AuAg2Bi2 (Cmce)

AuAg2Bi2 was derived from AuAg2Sn2 (Aea2; itself made from AuSn4 by substitution) by replacing Sn by In, then replacing In by Bi.

Method
VASP relaxed the cell in PBEsol, with PBE PAW potentials (Ag, Au, Bi_d), a 450 eV cutoff, Gaussian smearing of 0.1 eV.

Computing times, on virtual CPUs of a shared server
Method | k-points | One run
PBEsol (VASP) | 5×7×7 | not given
MS2 (GPAW) | 5×7×7 | 7.7 min on 8 CPUs
One run is the wall time to compute the 10-atom cell from scratch, at fixed geometry with those k-points, plus any analysis of its bands, orbitals and charges, which differs between methods.

An atom moved by 1.0 Å as the cell relaxed, so its bonds may not be those that it was built with. The cell's proportions changed by 121% as it relaxed. A machine-learned potential finds that this structure, once disturbed, distorts and gains at least 16 meV per atom. The density of states is a broadened average over interpolated bands, and can be 20% or more from the value at the Fermi level itself.

Properties
Property | PBEsol
Formation energy (eV/atom) | 0.069
Volume per atom (Å³) | 22.55
Density of states at E_F (states/eV per atom) | 0.40

It has no band gap in PBEsol. The machine-learned potential SevenNet-l3i5 has no result, as its cell changes shape by over a third as it relaxes.

Stability
In PBEsol it is unstable against its elements.

Structure
The crystal is orthorhombic (Cmce). Its primitive cell in extended XYZ format, in Å:
10
Lattice="4.9931 0 0 0 4.2864 5.2687 0 -4.2864 5.2687" pbc="T T T"
Ag 2.409 -2.848 4.13
Ag 2.584 2.848 4.13
Ag 0.087 1.439 4.13
Ag 4.906 -1.439 4.13
Bi 1.248 -1.055 6.765
Bi 3.745 1.055 6.765
Bi 1.248 -1.055 1.496
Bi 3.745 1.055 1.496
Au 0 0 9.399
Au 2.497 0 4.13